Relaxed structures: TiPBr

In TiPBr, one P atom in 9 was replaced by C, Si or Ge. All runs used one cell of 27 atoms, in which the atoms and the lattice relaxed.

TiPBr (P3m1), relaxed in r2SCAN+D3(BJ):
{"group": "P3m1", "cell": {"a": 3.534, "c": 6.058}, "sites": [["Br", "1c", "2/3", "1/3", 0.7375], ["P", "1b", "1/3", "2/3", 0.2331], ["Ti", "1a", 0, 0, 0.0294]]}

TiPBr (P3m1), relaxed in rVV10:
{"group": "P3m1", "cell": {"a": 3.581, "c": 6.082}, "sites": [["Br", "1c", "2/3", "1/3", 0.7348], ["P", "1b", "1/3", "2/3", 0.2342], ["Ti", "1a", 0, 0, 0.031]]}

C substituting for P in TiPBr (P3m1), 1 in 9, relaxed in r2SCAN+D3(BJ):
{"group": "R3m", "cell": {"a": 10.547, "c": 17.947}, "sites": [["Br", "9b", 0.1082, 0.5541, 0.8681], ["Br", "9b", 0.1103, 0.5551, 0.5302], ["Br", "9b", 0.1107, 0.5553, 0.1974], ["C", "3a", 0, 0, 0.0626], ["P", "3a", 0, 0, 0.3644], ["P", "3a", 0, 0, 0.6961], ["P", "18c", 0.0042, 0.336, 0.6979], ["Ti", "9b", 0.2003, 0.1001, 0.1008], ["Ti", "9b", 0.2208, 0.4417, 0.1], ["Ti", "9b", 0.2218, 0.4436, 0.4333]]}

C substituting for P in TiPBr (P3m1), 1 in 9, relaxed in rVV10:
{"group": "R3m", "cell": {"a": 10.684, "c": 18.059}, "sites": [["Br", "9b", 0.1082, 0.5541, 0.8689], ["Br", "9b", 0.1105, 0.5552, 0.5309], ["Br", "9b", 0.1106, 0.5553, 0.1982], ["C", "3a", 0, 0, 0.0623], ["P", "3a", 0, 0, 0.3642], ["P", "3a", 0, 0, 0.6959], ["P", "18c", 0.0045, 0.3363, 0.6976], ["Ti", "9b", 0.1999, 0.0999, 0.1003], ["Ti", "9b", 0.2207, 0.4414, 0.0995], ["Ti", "9b", 0.2217, 0.4434, 0.4327]]}

Si substituting for P in TiPBr (P3m1), 1 in 9, spin-polarized, relaxed in r2SCAN+D3(BJ):
{"group": "R3m", "cell": {"a": 10.568, "c": 18.209}, "sites": [["Br", "9b", 0.1103, 0.5552, 0.5321], ["Br", "9b", 0.1105, 0.221, 0.1984], ["Br", "9b", 0.1109, 0.2218, 0.5332], ["P", "3a", 0, 0, 0.0328], ["P", "3a", 0, 0, 0.7], ["P", "18c", 0.001, 0.331, 0.3668], ["Si", "3a", 0, 0, 0.356], ["Ti", "9b", 0.2214, 0.1107, 0.7684], ["Ti", "9b", 0.2215, 0.4431, 0.7668], ["Ti", "9b", 0.2218, 0.4437, 0.1046]]}

Si substituting for P in TiPBr (P3m1), 1 in 9, spin-polarized, relaxed in rVV10:
{"group": "R3m", "cell": {"a": 10.705, "c": 18.275}, "sites": [["Br", "9b", 0.1104, 0.5552, 0.533], ["Br", "9b", 0.1105, 0.221, 0.1995], ["Br", "9b", 0.1108, 0.2216, 0.534], ["P", "3a", 0, 0, 0.0326], ["P", "3a", 0, 0, 0.6995], ["P", "18c", 0.0008, 0.331, 0.3663], ["Si", "3a", 0, 0, 0.3552], ["Ti", "9b", 0.2215, 0.1108, 0.7678], ["Ti", "9b", 0.2215, 0.443, 0.7664], ["Ti", "9b", 0.2221, 0.4441, 0.1041]]}

Ge substituting for P in TiPBr (P3m1), 1 in 9, spin-polarized, relaxed in r2SCAN+D3(BJ):
{"group": "R3m", "cell": {"a": 10.575, "c": 18.226}, "sites": [["Br", "9b", 0.1104, 0.5552, 0.1989], ["Br", "9b", 0.1105, 0.2211, 0.8652], ["Br", "9b", 0.1108, 0.2216, 0.1995], ["Ge", "3a", 0, 0, 0.0204], ["P", "3a", 0, 0, 0.3668], ["P", "3a", 0, 0, 0.6998], ["P", "18c", 0.0012, 0.3314, 0.0336], ["Ti", "9b", 0.221, 0.4419, 0.7714], ["Ti", "9b", 0.2213, 0.1106, 0.4352], ["Ti", "9b", 0.2215, 0.443, 0.4336]]}

Ge substituting for P in TiPBr (P3m1), 1 in 9, spin-polarized, relaxed in rVV10:
{"group": "R3m", "cell": {"a": 10.715, "c": 18.322}, "sites": [["Br", "9b", 0.1105, 0.5552, 0.1997], ["Br", "9b", 0.1106, 0.2211, 0.8662], ["Br", "9b", 0.1106, 0.2213, 0.2002], ["Ge", "3a", 0, 0, 0.0185], ["P", "3a", 0, 0, 0.3664], ["P", "3a", 0, 0, 0.6997], ["P", "18c", 0.0011, 0.3316, 0.0333], ["Ti", "9b", 0.2207, 0.4415, 0.771], ["Ti", "9b", 0.2211, 0.1106, 0.4347], ["Ti", "9b", 0.2215, 0.443, 0.4333]]}
